Crystal record: CuRh2Zn (I-4m2)

This crystal was derived from IrRh2Zn (I-4m2) by replacing Ir by Cu.

Structure relaxed by r2SCAN in our DFT code. Relaxed separately: the hybrid HSE06 (our DFT code).

Computing times, on virtual CPUs of a shared AMD EPYC server
Method | k-points | One run
r2SCAN (our DFT code) | 13×13×13 | 2.3 min on 1 CPU
LAK (VASP) | 13×13×13 | not given
HSE06 (our DFT code) | 11×11×11 | 74 s on 12 CPUs
HISS (our DFT code) | 11×11×11 | 79 s on 12 CPUs
One run is the wall time to compute the 4-atom cell from scratch, at fixed geometry with those k-points, plus any analysis of its bands, orbitals and charges, which differs between methods.

In a related crystal, the Drude plasma energy (mean over directions) still moved with a finer grid through the Fermi surface. r2SCAN tends to overstate a metal's moments. The plasma energy is the unscreened one, from the bands' slopes on the Fermi surface, which was sampled on a fine grid of its own, and not on the k-mesh. It is not the plasmon's energy, which is shifted by transitions between bands. Among metals that have been measured, Drude fits to optical data mostly come within 10% of such values for simple and noble metals. They are up to about 40% lower for transition metals and their compounds, and lower still for strongly correlated ones. The mean over directions is a root mean square. HSE06 tends to make a metal's bands too wide and its moments too large, so a GGA is often nearer to measurement. The spins were started parallel, and another order may lie lower.

The crystal is tetragonal (I-4m2). Its primitive cell in JSON:
{"lattice_angstrom": [[-1.8664, 1.8664, 3.784], [1.8664, -1.8664, 3.784], [1.8664, 1.8664, -3.784]], "species": ["Zn", "Rh", "Rh", "Cu"], "fractional": [[0.75, 0.25, 0.5], [0.0, 0.0, 0.0], [0.25, 0.75, 0.5], [0.5, 0.5, 0.0]]}

Formation energy (eV/atom): r2SCAN gives −0.124, HSE06 gives −0.186
Spin moment per atom (μB): r2SCAN gives 0.27, HSE06 gives 0.31
Volume per atom (Å³): r2SCAN gives 13.18, HSE06 gives 13.32
Drude plasma energy (mean over directions), in eV: r2SCAN gives 3.60

It has no band gap in r2SCAN, and the states at the Fermi level are mainly Rh d. It has none in HSE06 or HISS either. LDA in the program VASP disagrees on the spin moment per atom, giving 0.00 μB. PBEsol in our DFT code disagrees on the spin moment per atom, giving 0.10 μB.

At 0 K, PBEsol in our DFT code finds no imaginary vibration at the zone centre.